Relaxed structures: Zr3NbN4

In Zr3NbN4, one Nb atom in 4 was replaced by Mo or Ta. All runs used one cell of 32 atoms, in which the atoms and the lattice relaxed.

Zr3NbN4 (R-3m), relaxed in r2SCAN (our DFT code):
{"group": "R-3m", "cell": {"a": 3.22, "c": 31.273}, "sites": [["N", "6c", 0, 0, 0.1266], ["N", "6c", 0, 0, 0.3763], ["Nb", "3b", 0, 0, 0.5], ["Zr", "3a", 0, 0, 0], ["Zr", "6c", 0, 0, 0.248]]}

Zr3NbN4 (R-3m), relaxed in PBEsol (our DFT code):
{"group": "R-3m", "cell": {"a": 3.195, "c": 31.06}, "sites": [["N", "6c", 0, 0, 0.127], ["N", "6c", 0, 0, 0.3762], ["Nb", "3b", 0, 0, 0.5], ["Zr", "3a", 0, 0, 0], ["Zr", "6c", 0, 0, 0.2482]]}

Zr3NbN4 (R-3m), relaxed in SG4 (VASP):
{"group": "R-3m", "cell": {"a": 3.192, "c": 31.032}, "sites": [["N", "6c", 0, 0, 0.127], ["N", "6c", 0, 0, 0.3762], ["Nb", "3b", 0, 0, 0.5], ["Zr", "3a", 0, 0, 0], ["Zr", "6c", 0, 0, 0.2481]]}

Zr3NbN4 (R-3m), relaxed in r2SCAN+SOC (our DFT code):
{"group": "R-3m", "cell": {"a": 3.22, "c": 31.275}, "sites": [["N", "6c", 0, 0, 0.1266], ["N", "6c", 0, 0, 0.3763], ["Nb", "3b", 0, 0, 0.5], ["Zr", "3a", 0, 0, 0], ["Zr", "6c", 0, 0, 0.248]]}

Zr3NbN4 (R-3m), relaxed in HSE06 (our DFT code):
{"group": "R-3m", "cell": {"a": 3.202, "c": 31.081}, "sites": [["N", "6c", 0, 0, 0.1266], ["N", "6c", 0, 0, 0.3763], ["Nb", "3b", 0, 0, 0.5], ["Zr", "3a", 0, 0, 0], ["Zr", "6c", 0, 0, 0.2479]]}

Mo substituting for Nb in Zr3NbN4 (R-3m), 1 in 4, relaxed in r2SCAN (our DFT code):
{"group": "R-3m", "cell": {"a": 6.433, "c": 31.229}, "sites": [["Mo", "3b", 0, 0, 0.5], ["N", "6c", 0, 0, 0.1267], ["N", "6c", 0, 0, 0.3768], ["N", "18h", 0.0027, 0.5013, 0.6234], ["N", "18h", 0.0063, 0.5031, 0.8733], ["Nb", "9d", 0, 0.5, 0.5], ["Zr", "3a", 0, 0, 0], ["Zr", "6c", 0, 0, 0.25], ["Zr", "9e", 0, 0.5, 0], ["Zr", "18h", 0.002, 0.501, 0.2471]]}

Mo substituting for Nb in Zr3NbN4 (R-3m), 1 in 4, relaxed in PBEsol (our DFT code):
{"group": "R-3m", "cell": {"a": 6.385, "c": 30.998}, "sites": [["Mo", "3b", 0, 0, 0.5], ["N", "6c", 0, 0, 0.127], ["N", "6c", 0, 0, 0.3766], ["N", "18h", 0.0016, 0.5008, 0.6236], ["N", "18h", 0.0034, 0.5017, 0.8729], ["Nb", "9d", 0, 0.5, 0.5], ["Zr", "3a", 0, 0, 0], ["Zr", "6c", 0, 0, 0.2493], ["Zr", "9e", 0, 0.5, 0], ["Zr", "18h", 0.0014, 0.5007, 0.2474]]}

Mo substituting for Nb in Zr3NbN4 (R-3m), 1 in 4, relaxed in SG4 (VASP):
{"group": "R-3m", "cell": {"a": 6.378, "c": 30.984}, "sites": [["Mo", "3b", 0, 0, 0.5], ["N", "6c", 0, 0, 0.1271], ["N", "6c", 0, 0, 0.3766], ["N", "18h", 0.0016, 0.5008, 0.6235], ["N", "18h", 0.0036, 0.5018, 0.8729], ["Nb", "9d", 0, 0.5, 0.5], ["Zr", "3a", 0, 0, 0], ["Zr", "6c", 0, 0, 0.2493], ["Zr", "9e", 0, 0.5, 0], ["Zr", "18h", 0.0014, 0.5007, 0.2474]]}

Mo substituting for Nb in Zr3NbN4 (R-3m), 1 in 4, relaxed in r2SCAN+SOC (our DFT code):
{"group": "R-3m", "cell": {"a": 6.433, "c": 31.228}, "sites": [["Mo", "3b", 0, 0, 0.5], ["N", "6c", 0, 0, 0.1267], ["N", "6c", 0, 0, 0.3768], ["N", "18h", 0.0027, 0.5014, 0.6234], ["N", "18h", 0.0064, 0.5032, 0.8733], ["Nb", "9d", 0, 0.5, 0.5], ["Zr", "3a", 0, 0, 0], ["Zr", "6c", 0, 0, 0.25], ["Zr", "9e", 0, 0.5, 0], ["Zr", "18h", 0.002, 0.501, 0.2471]]}

Mo substituting for Nb in Zr3NbN4 (R-3m), 1 in 4, relaxed in HSE06 (our DFT code):
{"group": "R-3m", "cell": {"a": 6.395, "c": 31.07}, "sites": [["Mo", "3b", 0, 0, 0.5], ["N", "6c", 0, 0, 0.1266], ["N", "6c", 0, 0, 0.3769], ["N", "18h", 0.0033, 0.5017, 0.6233], ["N", "18h", 0.0081, 0.5041, 0.8735], ["Nb", "9d", 0, 0.5, 0.5], ["Zr", "3a", 0, 0, 0], ["Zr", "6c", 0, 0, 0.2504], ["Zr", "9e", 0, 0.5, 0], ["Zr", "18h", 0.0021, 0.501, 0.2469]]}

Ta substituting for Nb in Zr3NbN4 (R-3m), 1 in 4, relaxed in r2SCAN (our DFT code):
{"group": "R-3m", "cell": {"a": 6.438, "c": 31.279}, "sites": [["N", "6c", 0, 0, 0.1266], ["N", "6c", 0, 0, 0.3763], ["N", "18h", 0.0035, 0.5017, 0.3763], ["N", "18h", 0.0121, 0.5061, 0.1272], ["Nb", "9d", 0, 0.5, 0.5], ["Ta", "3b", 0, 0, 0.5], ["Zr", "3a", 0, 0, 0], ["Zr", "6c", 0, 0, 0.2458], ["Zr", "9e", 0, 0.5, 0], ["Zr", "18h", 0.0034, 0.5017, 0.7511]]}

Ta substituting for Nb in Zr3NbN4 (R-3m), 1 in 4, relaxed in PBEsol (our DFT code):
{"group": "R-3m", "cell": {"a": 6.389, "c": 31.067}, "sites": [["N", "6c", 0, 0, 0.1239], ["N", "6c", 0, 0, 0.3731], ["N", "18h", 0.0018, 0.5009, 0.8762], ["N", "18h", 0.0074, 0.5037, 0.6274], ["Nb", "9e", 0, 0.5, 0], ["Ta", "3a", 0, 0, 0], ["Zr", "3b", 0, 0, 0.5], ["Zr", "6c", 0, 0, 0.2531], ["Zr", "9d", 0, 0.5, 0.5], ["Zr", "18h", 0.0019, 0.501, 0.2514]]}

Ta substituting for Nb in Zr3NbN4 (R-3m), 1 in 4, relaxed in SG4 (VASP):
{"group": "R-3m", "cell": {"a": 6.384, "c": 31.038}, "sites": [["N", "6c", 0, 0, 0.1238], ["N", "6c", 0, 0, 0.373], ["N", "18h", 0.0018, 0.5009, 0.8762], ["N", "18h", 0.0066, 0.5033, 0.6274], ["Nb", "9e", 0, 0.5, 0], ["Ta", "3a", 0, 0, 0], ["Zr", "3b", 0, 0, 0.5], ["Zr", "6c", 0, 0, 0.253], ["Zr", "9d", 0, 0.5, 0.5], ["Zr", "18h", 0.0017, 0.5009, 0.2514]]}

Ta substituting for Nb in Zr3NbN4 (R-3m), 1 in 4, relaxed in r2SCAN+SOC (our DFT code):
{"group": "R-3m", "cell": {"a": 6.438, "c": 31.282}, "sites": [["N", "6c", 0, 0, 0.1237], ["N", "6c", 0, 0, 0.3733], ["N", "18h", 0.0037, 0.5018, 0.8763], ["N", "18h", 0.0126, 0.5063, 0.6272], ["Nb", "9e", 0, 0.5, 0], ["Ta", "3a", 0, 0, 0], ["Zr", "3b", 0, 0, 0.5], ["Zr", "6c", 0, 0, 0.2543], ["Zr", "9d", 0, 0.5, 0.5], ["Zr", "18h", 0.0036, 0.5018, 0.2511]]}

Ta substituting for Nb in Zr3NbN4 (R-3m), 1 in 4, relaxed in HSE06 (our DFT code):
{"group": "R-3m", "cell": {"a": 6.402, "c": 31.114}, "sites": [["N", "6c", 0, 0, 0.1265], ["N", "6c", 0, 0, 0.3763], ["N", "18h", 0.0042, 0.5021, 0.3764], ["N", "18h", 0.0128, 0.5064, 0.127], ["Nb", "9d", 0, 0.5, 0.5], ["Ta", "3b", 0, 0, 0.5], ["Zr", "3a", 0, 0, 0], ["Zr", "6c", 0, 0, 0.2454], ["Zr", "9e", 0, 0.5, 0], ["Zr", "18h", 0.0038, 0.5019, 0.751]]}
